Crystal record: Mg4Ac4Ge4IBr3 (Pm)

Mg4Ac4Ge4IBr3 was derived from MgAcGeBr (R-3m) by replacing 25% of the Br by I in an ordered pattern.

Method
The geometry is from rev-vdW-DF2 (VASP, 500 eV cutoff) under symmetry constraints. Single-point runs followed with the hybrid B3PW91 (VASP).

Computing times, on virtual CPUs of a shared Intel Xeon server
Method | k-points | One run
rev-vdW-DF2 (VASP) | 6×4×2 | 3.5 min on 16 CPUs
B3PW91 (VASP) | 3×2×1 | 2.1 min on 12 CPUs
One run is the wall time to compute the 16-atom cell from scratch, at fixed geometry with those k-points, plus any analysis of its bands, orbitals and charges, which differs between methods.

The B3PW91 k-mesh misses a band edge, which was reached by a step of 0.30 eV along the rev-vdW-DF2 bands. Spin-orbit coupling is left out of the properties listed below, though the crystal holds Ac and I. The formation energy's elemental references include the Br2 molecule and the I2 molecule. B3PW91 is Becke's global hybrid of three parameters, with PW91 correlation.

Structure
The crystal is monoclinic, Pm (No. 6), with a = 7.895 Å, b = 4.560 Å, c = 14.220 Å, β = 100.7°. Its sites are Mg 1a (0.690, 0, 0.0656), 1b (0.187, 1/2, 0.0646), 1a (0.311, 0, 0.9313), 1b (0.811, 1/2, 0.9321); Ge 1b (0.121, 1/2, 0.8660), 1a (0.623, 0, 0.8667), 1b (0.877, 1/2, 0.1320), 1a (0.376, 0, 0.1299); I 1a (0.800, 0, 0.4054); Br 1b (0.296, 1/2, 0.3861), 1a (0.209, 0, 0.6130), 1b (0.701, 1/2, 0.6146); Ac 1a (0.915, 0, 0.7443), 1b (0.415, 1/2, 0.7456), 1a (0.087, 0, 0.2527), 1b (0.580, 1/2, 0.2500).

Properties
Property | Method and value
Band gap (eV) | rev-vdW-DF2 gives 0.87, B3PW91 gives 1.81
Formation energy (eV/atom) | rev-vdW-DF2 gives −1.153
Volume per atom (Å³) | rev-vdW-DF2 gives 31.45
Harmonic-mean hole mass (m_e) | rev-vdW-DF2 gives 0.54

In rev-vdW-DF2 the gap is nearly direct in this ordered cell; the valence edge is mainly Ge p and Ac d; the conduction edge is mainly Ac d.